Relaxed structures: SnPtSSe3

Sheets with different numbers of (100) layers were taken from layered SnPtSSe3, stacked as in the bulk. Indices refer to the conventional cell of the ordered crystal (Pm). Each sheet stands free in vacuum, and its atoms and in-plane lattice relaxed.

SnPtSSe3 (Pm), relaxed in PBE+D3(BJ) (VASP):
{"group": "Pm", "cell": {"a": 5.346, "b": 3.764, "c": 6.495, "beta": 91.35}, "sites": [["Pt", "1a", 0.0049, 0, 0.997], ["S", "1b", 0.2349, 0.5, 0.8571], ["Se", "1a", 0.2897, 0, 0.3183], ["Se", "1a", 0.7154, 0, 0.6813], ["Se", "1b", 0.7503, 0.5, 0.1411], ["Sn", "1b", 0.0048, 0.5, 0.5053]]}

A sheet of SnPtSSe3 (Pm), 1 layer, relaxed in PBE+D3(BJ) (VASP):
6
Lattice="6.4286 0 0 0 3.726 0 0 0 16.0693" pbc="T T F"
Se 1.996 0 6.485
S 5.497 1.863 6.77
Pt 6.412 0 8.035
Sn 3.241 1.863 8.001
Se 0.944 1.863 9.422
Se 4.411 0 9.577

A sheet of SnPtSSe3 (Pm), 2 layers, relaxed in PBE+D3(BJ) (VASP):
12
Lattice="6.4551 0 0 0 3.7427 0 0 0 21.4136" pbc="T T F"
Se 1.996 0 6.45
S 5.511 1.871 6.738
Sn 3.252 1.871 7.949
Pt 6.439 0 7.999
Se 0.948 1.871 9.362
Se 4.42 0 9.532
Se 2.146 0 11.882
S 5.639 1.871 12.163
Pt 0.105 0 13.409
Sn 3.39 1.871 13.407
Se 1.071 1.871 14.792
Se 4.563 0 14.964

A sheet of SnPtSSe3 (Pm), 4 layers, relaxed in PBE+D3(BJ) (VASP):
24
Lattice="6.4715 0 0 0 3.7543 0 0 0 32.1022" pbc="T T F"
Se 2.031 0 6.439
S 5.559 1.877 6.726
Sn 3.293 1.877 7.933
Pt 0.015 0 7.983
Se 0.98 1.877 9.34
Se 4.46 0 9.512
Se 2.163 0 11.83
S 5.663 1.877 12.113
Sn 3.414 1.877 13.344
Pt 0.122 0 13.355
Se 1.087 1.877 14.716
Se 4.58 0 14.906
Se 2.262 0 17.206
S 5.762 1.877 17.493
Pt 0.221 0 18.733
Sn 3.511 1.877 18.719
Se 1.186 1.877 20.096
Se 4.68 0 20.282
Se 2.367 0 22.586
S 5.869 1.877 22.871
Pt 0.318 0 24.111
Sn 3.611 1.877 24.11
Se 1.284 1.877 25.49
Se 4.789 0 25.662
